Y2ScGaN4 (Cmmm)

This crystal was derived from Y2ScInN4 (Cmmm; itself made from ScN by substitution) by replacing In by Ga.

Method
VASP relaxed the cell in PBEsol, with PBE PAW potentials (N, Sc_sv, Ga_d, Y_sv), a 520 eV cutoff, Gaussian smearing of 0.02 eV. A copy was also relaxed with the hybrid HSE06 (VASP) and the machine-learned potential PET-OMAD-S.

Computing times, on virtual CPUs of a shared Intel Xeon server
Method | k-points | One run
PBEsol (VASP) | 5×5×8 | 1.7 min on 1 CPU
r2SCAN (VASP) | 5×5×8 | 3.2 min on 1 CPU
LMBJ (VASP) | 5×5×8 | 13 min on 1 CPU
PBE0 (VASP) | 3×3×4 | 2.9 min on 12 CPUs
HSE06 (VASP) | 3×3×5 | 4.9 min on 16 CPUs
PET-OMAD-S | n/a | under 1 s on 1 CPU
One run is the wall time to compute the 8-atom cell from scratch, at fixed geometry with those k-points, plus any analysis of its bands, orbitals and charges, which differs between methods. Semilocal runs correct the energies, forces and stresses of HSE06 (VASP) for a coarse k-mesh, and a single run's time leaves them out.

A machine-learned potential finds that this structure, once disturbed, distorts and gains at least 43 meV per atom. The HSE06 k-mesh is coarse, which can put its gap about 0.05 eV off.

Structure
data_Y2ScGaN4
_symmetry_space_group_name_H-M 'Cmmm'
_symmetry_Int_Tables_number 65
_cell_length_a 6.493
_cell_length_b 9.559
_cell_length_c 3.265
_cell_angle_alpha 90
_cell_angle_beta 90
_cell_angle_gamma 90
loop_
_atom_site_label
_atom_site_fract_x
_atom_site_fract_y
_atom_site_fract_z
N1 0 0.2266 0
N2 0.2698 0 0.5
Sc1 0 0 0
Y1 0.25 0.25 0.5
Ga1 0 0.5 0

Properties
Band gap (eV): PBEsol gives 0.52, HSE06 gives 1.68
Formation energy (eV/atom): PBEsol gives −1.349, HSE06 gives −1.335, PET-OMAD-S gives −1.358
Volume per atom (Å³): PBEsol gives 12.67, HSE06 gives 12.77, PET-OMAD-S gives 12.63
Bulk modulus (GPa): PBEsol gives 173, PET-OMAD-S gives 166

In PBEsol the gap is direct; the valence edge is mainly N p; the conduction edge is mainly Y d and Sc d. PBE0 typically makes a semiconductor's gap 0.5 eV too wide. The hybrid PBE0 in the program VASP disagrees on the band gap, giving 2.36 eV.

Stability
At 0 K, PBEsol finds it unstable, with imaginary vibration at the zone centre (down to 125i cm⁻¹).